Relaxed structures: Hg6SeTe5

One point defect at a time was put into Hg6SeTe5: Te vacancy (site 1 of 5); Te vacancy (site 2 of 5); H interstitial. The perfect cell has 24 atoms. Its lattice was held, and the atoms relaxed.

Hg6SeTe5 (Pm), relaxed in PBEsol (our DFT code):
{"group": "Pm", "cell": {"a": 7.889, "b": 4.565, "c": 11.165, "beta": 90.14}, "sites": [["Hg", "1a", 0.1665, 0, 0.3275], ["Hg", "1a", 0.5017, 0, 0.0013], ["Hg", "1a", 0.8432, 0, 0.6744], ["Hg", "1b", 0.3213, 0.5, 0.6712], ["Hg", "1b", 0.6675, 0.5, 0.338], ["Hg", "1b", 0.9993, 0.5, 0.987], ["Se", "1b", 0.9985, 0.5, 0.7482], ["Te", "1a", 0.1637, 0, 0.0768], ["Te", "1a", 0.5002, 0, 0.7502], ["Te", "1a", 0.8371, 0, 0.4222], ["Te", "1b", 0.3303, 0.5, 0.4178], ["Te", "1b", 0.6705, 0.5, 0.0853]]}

Hg6SeTe5 (Pm), relaxed in r2SCAN (our DFT code):
{"group": "Pm", "cell": {"a": 7.961, "b": 4.609, "c": 11.269, "beta": 90.16}, "sites": [["Hg", "1a", 0.3214, 0, 0.6712], ["Hg", "1a", 0.6674, 0, 0.3386], ["Hg", "1a", 0.9989, 0, 0.9867], ["Hg", "1b", 0.1667, 0.5, 0.3268], ["Hg", "1b", 0.5021, 0.5, 0.0016], ["Hg", "1b", 0.8429, 0.5, 0.6744], ["Se", "1a", 0.9986, 0, 0.7482], ["Te", "1a", 0.33, 0, 0.4178], ["Te", "1a", 0.6705, 0, 0.0857], ["Te", "1b", 0.1637, 0.5, 0.0763], ["Te", "1b", 0.5001, 0.5, 0.7505], ["Te", "1b", 0.8375, 0.5, 0.4223]]}

Hg6SeTe5 (Pm), relaxed in LDA (SIESTA):
{"group": "Pm", "cell": {"a": 7.825, "b": 4.535, "c": 11.078, "beta": 90.24}, "sites": [["Hg", "1a", 0.3224, 0, 0.6701], ["Hg", "1a", 0.6684, 0, 0.3383], ["Hg", "1a", 0.9984, 0, 0.9866], ["Hg", "1b", 0.1657, 0.5, 0.3275], ["Hg", "1b", 0.5012, 0.5, 0.0016], ["Hg", "1b", 0.8438, 0.5, 0.6759], ["Se", "1a", 0.9992, 0, 0.7476], ["Te", "1a", 0.3304, 0, 0.4171], ["Te", "1a", 0.6702, 0, 0.0856], ["Te", "1b", 0.1628, 0.5, 0.0764], ["Te", "1b", 0.5003, 0.5, 0.7502], ["Te", "1b", 0.8371, 0.5, 0.4231]]}

A neutral Te vacancy (site 1 of 5) in Hg6SeTe5 (Pm), 24-atom cell, relaxed in PBEsol (our DFT code):
23
Lattice="-7.8889 -4.5646 -0.0098 7.8889 -4.5646 0.0098 0.0138 -4.5646 11.1653" pbc="T T T"
Hg -3.596 -6.685 0.008
Hg -3.596 -2.444 0.008
Hg -0.084 -4.565 0.134
Se 0.093 -9.129 2.723
Te 4.142 -6.932 2.825
Te -3.747 -6.762 2.815
Se 0.08 -4.565 2.821
Hg 2.715 -4.565 2.943
Hg 2.518 -9.129 3.746
Hg -0.973 -6.9 3.83
Hg -0.973 -2.229 3.83
Te 2.924 -9.129 6.537
Te -1.359 -7.116 6.576
Te 6.53 -6.578 6.586
Hg 2.283 -4.565 7.327
Hg -2.015 -4.565 7.367
Hg 1.145 -10.951 7.698
Hg 1.145 -7.308 7.698
Te -2.427 -9.129 9.838
Te 5.381 -9.129 10.203
Te 1.516 -11.363 10.431
Te 1.516 -6.896 10.431
Hg -7.777 -9.129 11.112

A neutral Te vacancy (site 2 of 5) in Hg6SeTe5 (Pm), 24-atom cell, relaxed in PBEsol (our DFT code):
23
Lattice="-7.8889 -4.5646 -0.0098 7.8889 -4.5646 0.0098 0.0138 -4.5646 11.1653" pbc="T T T"
Hg 7.551 -4.705 0.133
Hg -4.022 -5.433 0.202
Hg 0.743 -4.572 0.371
Te -3.954 -6.93 2.649
Te 3.881 -6.856 2.705
Se 0 -9.156 2.824
Se -0.061 -4.53 2.875
Hg -1.281 -6.881 3.568
Hg -5.259 -4.631 3.634
Hg 6.52 -6.759 3.661
Hg 2.48 -4.673 3.76
Te -1.252 -6.822 6.439
Te 2.603 -9.176 6.495
Te 6.518 -7.011 6.518
Te 2.465 -4.468 6.574
Hg -2.679 -9.166 6.751
Hg 1.378 -6.907 7.541
Hg 1.153 -11.215 7.702
Hg -2.708 -4.721 7.669
Te 1.276 -11.587 10.441
Te 4.942 -9.342 10.437
Te 1.443 -6.743 10.354
Hg -3.553 -7.422 10.848

A neutral Te vacancy (site 2 of 5) in Hg6SeTe5 (Pm), 24-atom cell, relaxed in r2SCAN (our DFT code):
23
Lattice="-7.9614 -4.6087 -0.0114 7.9614 -4.6087 0.0114 0.0162 -4.6087 11.2693" pbc="T T T"
Hg 7.616 -4.745 0.108
Hg -3.89 -5.475 0.327
Hg 0.768 -4.586 0.37
Te -4.02 -7.045 2.667
Te 3.908 -6.925 2.711
Se 0.007 -9.212 2.83
Se -0.105 -4.538 2.883
Hg -1.339 -6.908 3.54
Hg 6.542 -6.694 3.742
Hg -5.269 -4.698 3.657
Hg 2.324 -4.99 3.922
Te -1.184 -6.931 6.461
Te 2.615 -9.257 6.554
Te 6.506 -7.064 6.595
Te 2.466 -4.432 6.67
Hg -2.738 -9.214 6.787
Hg 1.507 -6.928 7.67
Hg -2.726 -4.914 7.684
Hg 1.008 -11.157 7.841
Te 1.286 -11.673 10.546
Te 5.009 -9.495 10.474
Te 1.508 -6.781 10.485
Hg -3.423 -7.586 10.787

A neutral Te vacancy (site 2 of 5) in Hg6SeTe5 (Pm), 24-atom cell, relaxed in LDA (SIESTA):
23
Lattice="-7.8248 -4.535 -0.0165 7.8248 -4.535 0.0165 0.0234 -4.535 11.078" pbc="T T T"
Hg -3.967 -5.405 0.179
Hg 7.458 -4.602 0.183
Hg 0.858 -4.548 0.379
Te -3.913 -6.931 2.618
Te 3.823 -6.813 2.664
Se -0.016 -9.114 2.841
Se -0.151 -4.502 2.812
Hg -1.265 -6.851 3.595
Hg -5.214 -4.63 3.551
Hg 6.425 -6.73 3.682
Hg 2.381 -4.627 3.654
Te 2.568 -9.115 6.417
Te -1.246 -6.726 6.434
Te 6.504 -6.963 6.507
Te 2.457 -4.478 6.477
Hg -2.629 -9.09 6.614
Hg 1.369 -6.872 7.51
Hg 1.238 -11.222 7.63
Hg 5.093 -9.16 7.639
Te 1.415 -6.653 10.297
Te 1.35 -11.542 10.375
Te 4.863 -9.234 10.393
Hg -3.432 -7.394 10.763

A neutral H interstitial in Hg6SeTe5 (Pm), 24-atom cell, relaxed in PBEsol (our DFT code):
25
Lattice="-7.8889 -4.5646 -0.0098 7.8889 -4.5646 0.0098 0.0138 -4.5646 11.1653" pbc="T T T"
Hg -3.887 -6.729 0.063
Hg -3.882 -2.403 0.06
Hg -0.133 -4.56 0.225
H -0.038 -9.124 1.75
Te -3.938 -6.895 2.847
Te 3.952 -6.797 2.855
Se 0.031 -4.565 2.857
Se -0.032 -9.129 3.25
Hg -5.213 -4.563 3.674
Hg -1.306 -6.67 3.769
Hg 2.515 -4.565 3.827
Hg -1.311 -2.463 3.77
Te 2.636 -9.133 6.515
Te 6.636 -6.881 6.575
Te -1.254 -6.81 6.567
Te 2.584 -4.568 6.614
Hg -2.614 -9.127 7.246
Hg 5.236 -9.127 7.502
Hg 1.36 -11.364 7.57
Hg 1.358 -6.907 7.567
Te -2.571 -9.132 10.133
Te 5.17 -9.129 10.315
Te 1.366 -11.305 10.373
Te 1.363 -6.947 10.37
Hg 0.018 -4.561 10.512

A neutral H interstitial in Hg6SeTe5 (Pm), 24-atom cell, relaxed in r2SCAN (our DFT code):
25
Lattice="-7.9614 -4.6087 -0.0114 7.9614 -4.6087 0.0114 0.0162 -4.6087 11.2693" pbc="T T T"
Hg -3.881 -6.771 0.077
Hg -3.885 -2.456 0.081
Hg -0.172 -4.606 0.172
H -0.093 -9.223 1.833
Se 0.022 -4.61 2.844
Te -3.967 -6.971 2.886
Te 3.996 -6.848 2.898
Se -0.045 -9.218 3.307
Hg -5.268 -4.604 3.625
Hg -1.328 -6.687 3.845
Hg -1.328 -2.536 3.848
Hg 2.496 -4.604 3.879
Te 2.669 -9.217 6.536
Te 6.724 -6.965 6.67
Te -1.237 -6.859 6.657
Te 2.584 -4.612 6.687
Hg -2.641 -9.215 7.152
Hg 5.258 -9.215 7.585
Hg 1.416 -11.434 7.679
Hg 1.412 -7.006 7.683
Te -2.608 -9.219 10.165
Te 5.221 -9.222 10.423
Te 1.393 -11.426 10.501
Te 1.393 -7.003 10.505
Hg 0.016 -4.605 10.543

A neutral H interstitial in Hg6SeTe5 (Pm), 24-atom cell, relaxed in LDA (SIESTA):
25
Lattice="-7.8248 -4.535 -0.0165 7.8248 -4.535 0.0165 0.0234 -4.535 11.078" pbc="T T T"
Hg -3.867 -6.742 0.081
Hg -3.864 -2.34 0.089
Hg -0.177 -4.526 0.252
H 0.025 -9.078 1.585
Te -3.884 -6.829 2.841
Te 3.942 -6.771 2.867
Se 0.058 -4.533 2.862
Se -0.013 -9.071 3.125
Hg -1.233 -6.681 3.685
Hg -5.192 -4.532 3.683
Hg -1.231 -2.387 3.695
Hg 2.548 -4.531 3.78
Te 2.567 -9.076 6.49
Te -1.255 -6.773 6.478
Te 6.57 -6.831 6.504
Te 2.571 -4.537 6.563
Hg -2.58 -9.068 7.264
Hg 5.181 -9.07 7.414
Hg 1.318 -11.326 7.549
Hg 1.319 -6.827 7.538
Te -2.599 -9.073 10.09
Te 5.146 -9.075 10.206
Te 1.351 -11.196 10.323
Te 1.347 -6.93 10.316
Hg 0.05 -4.526 10.463
